Relaxed structures: NaLi3S2

In NaLi3S2, one Na atom in 4 was replaced by Zn or Sr. All runs used one cell of 24 atoms, in which the atoms and the lattice relaxed.

NaLi3S2 (Fd-3m), relaxed in LDA (GPAW):
{"group": "Fd-3m", "origin": 2, "cell": {"a": 11.546}, "sites": [["Li", "48f", 0.0844, 0.375, 0.875], ["Na", "16c", 0, 0, 0], ["S", "32e", 0.0058, 0.0058, 0.2442]]}

Zn substituting for Na in NaLi3S2 (Fd-3m), 1 in 4, relaxed in r2SCAN (VASP) (doubtful):
{"group": "R-3m", "cell": {"a": 8.117, "c": 21.262}, "sites": [["Li", "18h", 0.0341, 0.517, 0.3651], ["Li", "18h", 0.0614, 0.5307, 0.099], ["Na", "9d", 0, 0.5, 0.5], ["S", "6c", 0, 0, 0.2465], ["S", "18h", 0.0235, 0.5118, 0.746], ["Zn", "3a", 0, 0, 0]]}

Zn substituting for Na in NaLi3S2 (Fd-3m), 1 in 4, relaxed in LDA (GPAW):
{"group": "R-3m", "cell": {"a": 7.975, "c": 20.942}, "sites": [["Li", "18h", 0.0359, 0.5179, 0.3652], ["Li", "18h", 0.0639, 0.5319, 0.0995], ["Na", "9d", 0, 0.5, 0.5], ["S", "6c", 0, 0, 0.2451], ["S", "18h", 0.0293, 0.5147, 0.7454], ["Zn", "3a", 0, 0, 0]]}

Sr substituting for Na in NaLi3S2 (Fd-3m), 1 in 4, relaxed in r2SCAN (VASP):
{"group": "R-3m", "cell": {"a": 8.605, "c": 20.087}, "sites": [["Li", "18h", 0.0471, 0.5235, 0.6138], ["Li", "18h", 0.1013, 0.5507, 0.8509], ["Na", "9e", 0, 0.5, 0], ["S", "6c", 0, 0, 0.2588], ["S", "18h", 0.0074, 0.5037, 0.2561], ["Sr", "3b", 0, 0, 0.5]]}

Sr substituting for Na in NaLi3S2 (Fd-3m), 1 in 4, relaxed in LDA (GPAW):
{"group": "R-3m", "cell": {"a": 8.443, "c": 19.79}, "sites": [["Li", "18h", 0.0463, 0.5231, 0.6135], ["Li", "18h", 0.0983, 0.5491, 0.8522], ["Na", "9e", 0, 0.5, 0], ["S", "6c", 0, 0, 0.2604], ["S", "18h", 0.01, 0.505, 0.2559], ["Sr", "3b", 0, 0, 0.5]]}
